Relaxed structures: In4Se3S

Biaxial strain was applied to In4Se3S in the (0001) plane. Positive strain is tensile. The atoms and the rest of the lattice relaxed, so that the only stress is the imposed one.

In4Se3S (R3m), -0.8% biaxial strain in the (0001) plane, relaxed in PBE+D3(BJ) (VASP):
{"group": "R3m", "cell": {"a": 3.991, "c": 49.205}, "sites": [["In", "3a", 0, 0, 0.0547], ["In", "3a", 0, 0, 0.5006], ["In", "3a", 0, 0, 0.5573], ["In", "3a", 0, 0, 0.9978], ["S", "3a", 0, 0, 0.3084], ["Se", "3a", 0, 0, 0.4146], ["Se", "3a", 0, 0, 0.8072], ["Se", "3a", 0, 0, 0.9171]]}

In4Se3S (R3m), -1.6% biaxial strain in the (0001) plane, relaxed in PBE+D3(BJ) (VASP):
{"group": "R3m", "cell": {"a": 3.959, "c": 49.546}, "sites": [["In", "3a", 0, 0, 0.0546], ["In", "3a", 0, 0, 0.5007], ["In", "3a", 0, 0, 0.557], ["In", "3a", 0, 0, 0.9981], ["S", "3a", 0, 0, 0.3085], ["Se", "3a", 0, 0, 0.4146], ["Se", "3a", 0, 0, 0.8072], ["Se", "3a", 0, 0, 0.917]]}

In4Se3S (R3m), -2.4% biaxial strain in the (0001) plane, relaxed in PBE+D3(BJ) (VASP):
{"group": "R3m", "cell": {"a": 3.927, "c": 49.866}, "sites": [["In", "3a", 0, 0, 0.0016], ["In", "3a", 0, 0, 0.4433], ["In", "3a", 0, 0, 0.4991], ["In", "3a", 0, 0, 0.9456], ["S", "3a", 0, 0, 0.6915], ["Se", "3a", 0, 0, 0.083], ["Se", "3a", 0, 0, 0.1929], ["Se", "3a", 0, 0, 0.5853]]}

In4Se3S (R3m), -2.4% biaxial strain in the (0001) plane, other dimensions held, relaxed in PBE+D3(BJ) (VASP):
{"group": "R3m", "cell": {"a": 3.927, "c": 48.863}, "sites": [["In", "3a", 0, 0, 0.0021], ["In", "3a", 0, 0, 0.4427], ["In", "3a", 0, 0, 0.4995], ["In", "3a", 0, 0, 0.9452], ["S", "3a", 0, 0, 0.6923], ["Se", "3a", 0, 0, 0.0822], ["Se", "3a", 0, 0, 0.1936], ["Se", "3a", 0, 0, 0.5846]]}
